Relaxed structures: Li2TaNbO6

In Li2TaNbO6 at 6 GPa, every Li atom was replaced by K, Cu or Ag. Each began in the structure of Li2TaNbO6, and the atoms and the lattice relaxed at 6 GPa within its symmetry.

K2TaNbO6 (R3m), at 6 GPa, relaxed in PBEsol (Quantum ESPRESSO):
{"group": "R3m", "cell": {"a": 5.584, "c": 13.678}, "sites": [["K", "3a", 0, 0, 0.2526], ["K", "3a", 0, 0, 0.7526], ["Nb", "3a", 0, 0, 0.0031], ["O", "9b", 0.0001, 0.5, 0.752], ["O", "9b", 0.1669, 0.3337, 0.5854], ["Ta", "3a", 0, 0, 0.5031]]}

Cu2TaNbO6 (R3), at 6 GPa, relaxed in PBEsol (Quantum ESPRESSO):
{"group": "R3", "cell": {"a": 5.124, "c": 14.051}, "sites": [["Cu", "3a", 0, 0, 0.2481], ["Cu", "3a", 0, 0, 0.7472], ["Nb", "3a", 0, 0, 0.9976], ["O", "9b", 0.0002, 0.379, 0.7479], ["O", "9b", 0.0456, 0.7122, 0.5808], ["Ta", "3a", 0, 0, 0.4976]]}

Ag2TaNbO6 (R3), at 6 GPa, relaxed in PBEsol (Quantum ESPRESSO):
{"group": "R3", "cell": {"a": 5.427, "c": 13.666}, "sites": [["Ag", "3a", 0, 0, 0.248], ["Ag", "3a", 0, 0, 0.7483], ["Nb", "3a", 0, 0, 0.0013], ["O", "9b", 0.0938, 0.7582, 0.5797], ["O", "9b", 0.0939, 0.3351, 0.0796], ["Ta", "3a", 0, 0, 0.5011]]}
